Relaxed structures: Ga2PN

Hydrostatic pressure was applied to Ga2PN. The atoms and the lattice relaxed at each pressure.

Ga2PN (P-4m2), at 2 GPa, relaxed in PBE (VASP):
{"group": "P-4m2", "cell": {"a": 3.547, "c": 4.987}, "sites": [["Ga", "2g", 0, 0.5, 0.208], ["N", "1a", 0, 0, 0], ["P", "1c", 0.5, 0.5, 0.5]]}

Ga2PN (P-4m2), at 4 GPa, relaxed in PBE (VASP):
{"group": "P-4m2", "cell": {"a": 3.528, "c": 4.957}, "sites": [["Ga", "2g", 0, 0.5, 0.2076], ["N", "1a", 0, 0, 0], ["P", "1c", 0.5, 0.5, 0.5]]}

Ga2PN (P-4m2), at 8 GPa, relaxed in PBE (VASP):
{"group": "P-4m2", "cell": {"a": 3.494, "c": 4.904}, "sites": [["Ga", "2g", 0, 0.5, 0.2068], ["N", "1a", 0, 0, 0], ["P", "1c", 0.5, 0.5, 0.5]]}
